Relaxed structures: ScSbSTe2

Sheets with different numbers of (100) layers were taken from layered ScSbSTe2, stacked as in the bulk. Indices refer to the conventional cell of the ordered crystal (Cm). Each sheet stands free in vacuum, and its atoms and in-plane lattice relaxed.

ScSbSTe2 (Cm), relaxed in PBE+D3(BJ) (VASP):
{"group": "Cm", "cell": {"a": 19.666, "b": 3.972, "c": 7.039, "beta": 97.53}, "sites": [["S", "2a", 0.3351, 0.5, 0.5822], ["S", "2a", 0.497, 0, 0.4995], ["Sb", "2a", 0.1071, 0.5, 0.2046], ["Sb", "2a", 0.3952, 0, 0.7903], ["Sc", "2a", 0.0751, 0, 0.6756], ["Sc", "2a", 0.4132, 0.5, 0.3254], ["Te", "2a", 0.1694, 0.5, 0.8617], ["Te", "2a", 0.187, 0, 0.4332], ["Te", "2a", 0.3243, 0, 0.1255], ["Te", "2a", 0.4966, 0.5, 0.002]]}

A sheet of ScSbSTe2 (Cm), 1 layer, relaxed in PBE+D3(BJ) (VASP):
10
Lattice="7.0237 0 0 0 3.9773 0 0 0 20.0533" pbc="T T F"
Te 1.348 1.989 6.476
S 4.514 0 6.698
Sb 5.825 1.989 7.844
Sc 2.508 0 8.227
Te 0.017 0 9.857
S 3.517 1.989 9.874
Sc 4.551 0 11.401
Sb 1.155 1.989 11.986
Te 5.627 1.989 13.233
Te 2.544 0 13.573

A sheet of ScSbSTe2 (Cm), 2 layers, relaxed in PBE+D3(BJ) (VASP):
20
Lattice="7.0277 0 0 0 3.9765 0 0 0 29.9197" pbc="T T F"
Te 1.349 1.988 6.52
S 4.52 0 6.74
Sb 5.83 1.988 7.887
Sc 2.513 0 8.269
Te 0.022 0 9.9
S 3.518 1.988 9.914
Sc 4.56 0 11.431
Sb 1.158 1.988 12.031
Te 5.623 1.988 13.269
Te 2.559 0 13.602
Te 0.035 0 16.308
S 3.212 1.988 16.532
Sb 4.518 0 17.687
Sc 1.199 1.988 18.049
S 2.209 0 19.7
Te 5.734 1.988 19.68
Sc 3.237 1.988 21.218
Sb 6.871 0 21.814
Te 4.318 0 23.054
Te 1.234 1.988 23.396
